ScTaC2 (Fd-3m)

ScTaC2 was derived from ScTaC2 (R-3m; itself made from HfC by substitution) by rearranging the Sc and Ta atoms into a pattern of space group Fd-3m.

How was it computed?
PBEsol: plane-wave DFT, gave the structure
PET-OMAD-S: machine-learned potential, relaxed for itself

Computing times, on virtual CPUs of a shared Intel Xeon (Granite Rapids) server
Method | k-points | One run
PBEsol | 7×7×7 | 38 s on 1 CPU
r2SCAN | 7×7×7 | 94 s on 1 CPU
PET-OMAD-S | n/a | under 1 s on 1 CPU
One run is the wall time to compute the 16-atom cell from scratch, at fixed geometry with those k-points, plus any analysis of its bands, orbitals and charges, which differs between methods.

The density of states is a broadened average over interpolated bands, and can be 20% or more from the value at the Fermi level itself. The formation energy's elemental references include diamond-cubic C.

Where are the atoms?
The crystal is cubic, Fd-3m (No. 227, origin choice 1), with a = 9.011 Å. Its sites are C 32e (0.130, 0.130, 0.370); Sc 16d (0.125, 0.125, 0.625); Ta 16c (0.125, 0.125, 0.125).

What does the calculation predict?
Formation energy (eV/atom): PBEsol gives −0.766, PET-OMAD-S gives −0.762
Volume per atom (Å³): PBEsol gives 11.43, PET-OMAD-S gives 11.45
Bulk modulus (GPa): PBEsol gives 248, PET-OMAD-S gives 225
Density of states within 0.4 eV of E_F (states/eV per atom): PBEsol gives 0.16
Shear modulus (GPa): PBEsol gives 185, PET-OMAD-S gives 167

It has no band gap in PBEsol, and the states at the Fermi level are mainly C p and Ta d.

What is known of its stability?
At 0 K, PET-OMAD-S finds no imaginary vibration at the zone centre.